Tetragonal Lu4CGa2 from first principles

This crystal was derived from Y4CSn2 (I4/mmm) by replacing Sn by Ga, then replacing Y by Lu.

Method
Our DFT code relaxed the cell in r2SCAN, with our DFT code's soft PAW datasets, plane waves to 500 eV, Gaussian smearing of 0.1 eV. A copy was also relaxed with the hybrid HSE06 (our DFT code), PBEsol (our DFT code) and the machine-learned potential SevenNet-0.

Computing times, on virtual CPUs of a shared AMD EPYC server
Method | k-points | One run
r2SCAN (our DFT code) | 8×8×8 | 68 s on 1 CPU
PBEsol (our DFT code) | 8×8×8 | 76 s on 1 CPU
r2SCAN+D3(BJ)-ATM (our DFT code) | 8×8×8 | 40 s on 1 CPU
mBEEF (VASP) | 8×8×8 | not given
HSE06 (our DFT code) | 8×8×8 | 50 s on 12 CPUs
SevenNet-0 | n/a | under 1 s on 1 CPU
One run is the wall time to compute the 7-atom cell from scratch, at fixed geometry with those k-points, plus any analysis of its bands, orbitals and charges, which differs between methods.

The formation energy's elemental references include diamond-cubic C. HSE06 tends to make a metal's bands too wide and its moments too large, so a GGA is often nearer to measurement. The density of states is a broadened average over interpolated bands, and can be 20% or more from the value at the Fermi level itself.

Structure
The crystal is tetragonal, I4/mmm (No. 139), with a = 4.689 Å, c = 13.923 Å. Its sites are C 2a (0, 0, 0); Lu 4c (0, 1/2, 0), 4e (0, 0, 0.1706); Ga 4e (0, 0, 0.3741).

Stability
At 0 K, PBEsol finds no imaginary vibration at the zone centre, though SevenNet-0 finds almost no stiffness against one strain.

Properties
Property | Method and value
Formation energy (eV/atom) | r2SCAN gives −0.571, HSE06 gives −0.525, PBEsol gives −0.463, SevenNet-0 gives −0.494
Volume per atom (Å³) | r2SCAN gives 21.87, HSE06 gives 22.39, PBEsol gives 21.30, SevenNet-0 gives 23.04
Bulk modulus (GPa) | r2SCAN gives 76, HSE06 gives 72, PBEsol gives 77
Density of states at E_F (states/eV per atom) | r2SCAN gives 0.30, HSE06 gives 0.21, PBEsol gives 0.25
Shear modulus (GPa) | r2SCAN gives 27, HSE06 gives 27, PBEsol gives 25
Highest phonon at Γ (cm⁻¹) | HSE06 gives 483, PBEsol gives 504, SevenNet-0 gives 429

It has no band gap in r2SCAN, and the states at the Fermi level are mainly Lu d and Ga p. It has none in HSE06 either.